Relaxed structures: Ta2NbCN2

The amount of Zr in Ta2NbCN2 was varied, by putting it in place of one Ta atom in cells of 36, 24 and 12 atoms. In each cell the atoms and the lattice relaxed.

Ta2NbCN2 (Amm2), relaxed in PBEsol (VASP):
{"group": "Amm2", "cell": {"a": 2.905, "b": 9.149, "c": 5.177}, "sites": [["C", "2a", 0, 0, 0.394], ["N", "4d", 0, 0.1968, 0.8058], ["Nb", "2a", 0, 0, 0.9933], ["Ta", "4e", 0.5, 0.1661, 0.5006]]}

Zr substituting for Ta in Ta2NbCN2 (Amm2), 8.33% Zr, relaxed in PBEsol (VASP):
36
Lattice="5.8336 0.0006 -5.1818 -5.8354 4.5886 -2.5935 5.8355 4.5881 2.5924" pbc="T T T"
Nb -0.009 4.589 -7.735
Zr 1.458 3.046 -5.191
Ta 4.389 3.065 -5.186
Ta 1.458 6.123 -5.182
Ta 4.377 6.126 -5.197
C -2.92 4.586 -4.627
C -0.036 4.618 -4.625
C 2.951 4.621 -4.629
C 5.838 4.595 -4.64
N 2.954 1.79 -4.151
N 5.839 1.81 -4.169
N 2.914 7.378 -4.179
N 5.797 7.36 -4.202
Ta 1.458 1.51 -2.587
Ta 4.373 1.533 -2.585
Nb -2.913 4.587 -2.551
Nb -0.004 4.59 -2.555
Nb 2.92 4.59 -2.558
Nb 5.827 4.587 -2.553
Nb 8.754 4.589 -2.55
Ta 1.458 7.654 -2.598
Ta 4.364 7.653 -2.595
N -2.876 2.768 -1.613
N 0.005 2.777 -1.587
N 2.913 2.782 -1.583
N 5.832 2.79 -1.582
N -2.919 6.399 -1.588
N 0 6.394 -1.596
N 2.915 6.391 -1.592
N 5.797 6.376 -1.563
Ta 1.46 3.064 -0.004
Ta 4.375 3.066 -0.003
Ta 1.46 6.115 -0.018
Ta 4.377 6.101 -0.006
C 2.914 4.587 0.547
C 5.834 4.581 0.558

Zr substituting for Ta in Ta2NbCN2 (Amm2), 12.5% Zr, relaxed in PBEsol (VASP):
24
Lattice="5.844 0 0 2.922 -0.0004 -5.1852 0 9.1983 0.0007" pbc="T T T"
Ta 4.383 3.072 -5.181
Nb 2.92 0.009 -5.147
Nb 5.846 0.009 -5.147
C 2.923 4.589 -4.627
C 5.843 4.589 -4.627
N 2.926 1.817 -4.173
N 5.84 1.817 -4.173
N 2.882 7.373 -4.219
N 5.884 7.373 -4.219
Ta 4.383 1.535 -2.588
Ta 7.305 1.553 -2.594
Zr 4.383 7.657 -2.611
Ta 7.305 7.674 -2.604
Nb 2.916 4.591 -2.546
Nb 5.85 4.591 -2.546
C 2.888 0.037 -2.035
C 5.878 0.037 -2.035
N 2.922 2.792 -1.576
N 5.844 2.792 -1.576
N 2.886 6.389 -1.575
N 5.88 6.389 -1.575
Ta 4.383 3.073 0
Ta 1.461 6.11 -0.008
Ta 4.383 6.107 -0.02

Zr substituting for Ta in Ta2NbCN2 (Amm2), 25% Zr, relaxed in PBEsol (VASP):
12
Lattice="0 -0.0043 5.2015 -5.8725 0 0 2.9362 -4.6236 2.6046" pbc="T T T"
Nb -2.934 -0.001 0.045
Nb -0.002 -0.001 0.045
Zr -4.404 -1.552 2.593
Ta -1.468 -1.532 2.594
N -2.896 -2.822 3.628
N -0.04 -2.822 3.628
Ta -1.468 -3.098 5.197
Ta 1.468 -3.08 5.194
C 0.039 -4.597 5.772
C 2.897 -4.597 5.772
N -2.899 -1.833 6.183
N -0.038 -1.833 6.183
